Computed properties of Fe3CoN (R3m)

The starting structure is that of Fe4N (P-43m), with 1/4 of the Fe replaced by Co in one ordered arrangement.

How was it computed?
VASP relaxed the cell in PBE, with PBE PAW potentials (N, Fe, Co), a 520 eV cutoff, Gaussian smearing of 0.1 eV. That geometry also served for r2SCAN (VASP). A copy was also relaxed with the machine-learned potential PET-OMat-S.

Computing times, on virtual CPUs of a shared server
Method | k-points | One run
PBE (VASP) | 10×10×10 | 2.2 min on 2 CPUs
r2SCAN (VASP) | 10×10×10 | 10 min on 4 CPUs
PET-OMat-S | n/a | under 1 s on 1 CPU
One run is the wall time to compute the 5-atom cell from scratch, at fixed geometry with those k-points, plus any analysis of its bands, orbitals and charges, which differs between methods.

A machine-learned potential finds that this structure, once disturbed, distorts and gains at least 218 meV per atom. Relaxed with PBE (Quantum ESPRESSO) in place of PBE (VASP), this cell has proportions that differ by 4%, so its geometry is uncertain. The density of states is a broadened average over interpolated bands, and can be 20% or more from the value at the Fermi level itself. Bulk Fe3CoN was computed with parallel spins. At its relaxed geometry under PBE, the lower of two antiparallel starts ends about 30 meV per magnetic atom higher, and no other order was tried.

What does the calculation predict?
Property | Method and value
Formation energy (eV/atom) | PBE gives 0.247, PET-OMat-S gives 0.204
Spin moment per atom (μB) | PBE gives 1.35, r2SCAN gives 1.75
Volume per atom (Å³) | PBE gives 10.83, PET-OMat-S gives 10.87
Density of states at E_F (states/eV per atom) | PBE gives 1.14, r2SCAN gives 0.83

It has no band gap in PBE, and the states at the Fermi level are mainly Fe d and Co d.

What is known of its stability?
At 0 K, PET-OMat-S finds almost no stiffness against one strain. In PBE it is unstable against its elements.

Where are the atoms?
The crystal is trigonal (R3m). Its primitive cell in extended XYZ format, in Å:
5
Lattice="2.6189 1.512 2.2784 -2.6189 1.512 2.2784 0 -3.024 2.2784" pbc="T T T"
N 0 0 6.684
Fe 0 -1.432 2.968
Fe 1.24 0.716 2.968
Fe -1.24 0.716 2.968
Co 0 0 4.917